Relaxed structures: Nb2SeS

Biaxial strain was applied to Nb2SeS in the (001) plane. Positive strain is tensile. Indices refer to the conventional cell of the ordered crystal (Cm). On the hexagonal axes of the simpler crystal in which Se and S aren't told apart, (001) is of the type {10-10}. The atoms and the rest of the lattice relaxed, so that the only stress is the imposed one.

Nb2SeS (Cm), -2% biaxial strain in the (001) plane, relaxed in r2SCAN (VASP):
{"group": "Cm", "cell": {"a": 6.592, "b": 6.671, "c": 12.371, "beta": 105.41}, "sites": [["Nb", "4b", 0.1303, 0.2502, 0.2602], ["Nb", "4b", 0.2425, 0.2581, 0.9852], ["Nb", "4b", 0.3735, 0.2447, 0.7459], ["Nb", "4b", 0.4931, 0.2503, 0.4861], ["S", "2a", 0.1646, 0.5, 0.8239], ["S", "2a", 0.2883, 0, 0.576], ["S", "2a", 0.4152, 0, 0.3313], ["S", "2a", 0.4161, 0.5, 0.3308], ["Se", "2a", 0.0378, 0.5, 0.0835], ["Se", "2a", 0.0455, 0, 0.0841], ["Se", "2a", 0.1603, 0, 0.8277], ["Se", "2a", 0.2892, 0.5, 0.5795]]}

Nb2SeS (Cm), -2% biaxial strain in the (001) plane, relaxed in PBEsol (VASP):
{"group": "Cm", "cell": {"a": 6.516, "b": 6.619, "c": 12.252, "beta": 105.33}, "sites": [["Nb", "4b", 0.13, 0.2503, 0.259], ["Nb", "4b", 0.2429, 0.2584, 0.9858], ["Nb", "4b", 0.373, 0.2438, 0.7447], ["Nb", "4b", 0.4934, 0.2504, 0.4869], ["S", "2a", 0.1653, 0.5, 0.824], ["S", "2a", 0.2879, 0, 0.5758], ["S", "2a", 0.4156, 0, 0.3317], ["S", "2a", 0.4164, 0.5, 0.3312], ["Se", "2a", 0.0373, 0.5, 0.0837], ["Se", "2a", 0.0462, 0, 0.0844], ["Se", "2a", 0.1595, 0, 0.8282], ["Se", "2a", 0.289, 0.5, 0.5796]]}

Nb2SeS (Cm), -1% biaxial strain in the (001) plane, relaxed in r2SCAN (VASP):
{"group": "Cm", "cell": {"a": 6.659, "b": 6.739, "c": 12.28, "beta": 105.69}, "sites": [["Nb", "4b", 0.1307, 0.2503, 0.2608], ["Nb", "4b", 0.2428, 0.2581, 0.9853], ["Nb", "4b", 0.374, 0.2448, 0.7471], ["Nb", "4b", 0.4929, 0.2503, 0.4861], ["S", "2a", 0.1642, 0.5, 0.8236], ["S", "2a", 0.2881, 0, 0.576], ["S", "2a", 0.4149, 0, 0.3306], ["S", "2a", 0.4159, 0.5, 0.3301], ["Se", "2a", 0.0377, 0.5, 0.0829], ["Se", "2a", 0.0454, 0, 0.0835], ["Se", "2a", 0.16, 0, 0.8271], ["Se", "2a", 0.2887, 0.5, 0.579]]}

Nb2SeS (Cm), -1% biaxial strain in the (001) plane, relaxed in PBEsol (VASP):
{"group": "Cm", "cell": {"a": 6.583, "b": 6.687, "c": 12.149, "beta": 105.62}, "sites": [["Nb", "4b", 0.0066, 0.2503, 0.5129], ["Nb", "4b", 0.1266, 0.2439, 0.2542], ["Nb", "4b", 0.2567, 0.2585, 0.0139], ["Nb", "4b", 0.3697, 0.2503, 0.7405], ["S", "2a", 0.0839, 0.5, 0.6696], ["S", "2a", 0.0848, 0, 0.6689], ["S", "2a", 0.2122, 0, 0.4242], ["S", "2a", 0.3351, 0.5, 0.1763], ["Se", "2a", 0.2114, 0.5, 0.4209], ["Se", "2a", 0.3408, 0, 0.1725], ["Se", "2a", 0.4539, 0, 0.9162], ["Se", "2a", 0.4629, 0.5, 0.9169]]}

Nb2SeS (Cm), +1% biaxial strain in the (001) plane, relaxed in r2SCAN (VASP):
{"group": "Cm", "cell": {"a": 6.793, "b": 6.875, "c": 12.121, "beta": 106.23}, "sites": [["Nb", "4b", 0.0071, 0.2502, 0.5138], ["Nb", "4b", 0.1249, 0.2447, 0.2508], ["Nb", "4b", 0.2572, 0.2582, 0.0146], ["Nb", "4b", 0.3688, 0.2504, 0.738], ["S", "2a", 0.0846, 0.5, 0.6709], ["S", "2a", 0.0859, 0, 0.6704], ["S", "2a", 0.2117, 0, 0.4239], ["S", "2a", 0.3362, 0.5, 0.1769], ["Se", "2a", 0.2117, 0.5, 0.4218], ["Se", "2a", 0.3404, 0, 0.1743], ["Se", "2a", 0.4553, 0, 0.9177], ["Se", "2a", 0.4627, 0.5, 0.9183]]}

Nb2SeS (Cm), +1% biaxial strain in the (001) plane, relaxed in PBEsol (VASP):
{"group": "Cm", "cell": {"a": 6.716, "b": 6.822, "c": 11.972, "beta": 106.19}, "sites": [["Nb", "4b", 0.1306, 0.2504, 0.2604], ["Nb", "4b", 0.2436, 0.2586, 0.9866], ["Nb", "4b", 0.3744, 0.2437, 0.7476], ["Nb", "4b", 0.4936, 0.2503, 0.4877], ["S", "2a", 0.1645, 0.5, 0.8232], ["S", "2a", 0.2879, 0, 0.5757], ["S", "2a", 0.4144, 0, 0.33], ["S", "2a", 0.4156, 0.5, 0.3293], ["Se", "2a", 0.0366, 0.5, 0.0818], ["Se", "2a", 0.0456, 0, 0.0826], ["Se", "2a", 0.1587, 0, 0.8261], ["Se", "2a", 0.2881, 0.5, 0.5782]]}

Nb2SeS (Cm), +2% biaxial strain in the (001) plane, relaxed in r2SCAN (VASP):
{"group": "Cm", "cell": {"a": 6.861, "b": 6.943, "c": 12.051, "beta": 106.49}, "sites": [["Nb", "4b", 0.007, 0.2502, 0.5137], ["Nb", "4b", 0.1244, 0.2445, 0.2499], ["Nb", "4b", 0.2571, 0.2584, 0.0147], ["Nb", "4b", 0.3686, 0.2504, 0.7374], ["S", "2a", 0.0847, 0.5, 0.6713], ["S", "2a", 0.0862, 0, 0.6707], ["S", "2a", 0.2116, 0, 0.4239], ["S", "2a", 0.3365, 0.5, 0.1771], ["Se", "2a", 0.2119, 0.5, 0.4221], ["Se", "2a", 0.3407, 0, 0.1749], ["Se", "2a", 0.4555, 0, 0.9182], ["Se", "2a", 0.4629, 0.5, 0.9188]]}

Nb2SeS (Cm), +2% biaxial strain in the (001) plane, relaxed in PBEsol (VASP):
{"group": "Cm", "cell": {"a": 6.782, "b": 6.89, "c": 11.893, "beta": 106.47}, "sites": [["Nb", "4b", 0.0063, 0.2503, 0.5121], ["Nb", "4b", 0.1252, 0.2434, 0.2516], ["Nb", "4b", 0.2562, 0.2587, 0.0132], ["Nb", "4b", 0.3692, 0.2505, 0.7391], ["S", "2a", 0.0846, 0.5, 0.6712], ["S", "2a", 0.0859, 0, 0.6704], ["S", "2a", 0.212, 0, 0.4243], ["S", "2a", 0.3356, 0.5, 0.1771], ["Se", "2a", 0.2122, 0.5, 0.4222], ["Se", "2a", 0.3417, 0, 0.1745], ["Se", "2a", 0.4546, 0, 0.918], ["Se", "2a", 0.4636, 0.5, 0.9189]]}

Nb2SeS (Cm), +2% biaxial strain in the (001) plane, other dimensions held, relaxed in r2SCAN (VASP):
{"group": "Cm", "cell": {"a": 6.861, "b": 6.943, "c": 12.216, "beta": 106.26}, "sites": [["Nb", "4b", 0.0075, 0.2502, 0.5146], ["Nb", "4b", 0.1244, 0.2448, 0.2498], ["Nb", "4b", 0.2577, 0.2587, 0.0159], ["Nb", "4b", 0.3681, 0.2503, 0.7365], ["S", "2a", 0.0845, 0.5, 0.6708], ["S", "2a", 0.0859, 0, 0.6702], ["S", "2a", 0.2117, 0, 0.4239], ["S", "2a", 0.3366, 0.5, 0.1772], ["Se", "2a", 0.2116, 0.5, 0.4218], ["Se", "2a", 0.3404, 0, 0.1745], ["Se", "2a", 0.4555, 0, 0.9179], ["Se", "2a", 0.4628, 0.5, 0.9186]]}

Nb2SeS (Cm), +2% biaxial strain in the (001) plane, other dimensions held, relaxed in PBEsol (VASP):
{"group": "Cm", "cell": {"a": 6.782, "b": 6.89, "c": 12.074, "beta": 106.23}, "sites": [["Nb", "4b", 0.0067, 0.2503, 0.5132], ["Nb", "4b", 0.125, 0.2435, 0.2515], ["Nb", "4b", 0.2571, 0.2591, 0.0145], ["Nb", "4b", 0.3689, 0.2505, 0.7382], ["S", "2a", 0.0844, 0.5, 0.6706], ["S", "2a", 0.0856, 0, 0.6699], ["S", "2a", 0.2119, 0, 0.4242], ["S", "2a", 0.3355, 0.5, 0.177], ["Se", "2a", 0.2117, 0.5, 0.4217], ["Se", "2a", 0.3413, 0, 0.1741], ["Se", "2a", 0.4547, 0, 0.9176], ["Se", "2a", 0.4636, 0.5, 0.9184]]}
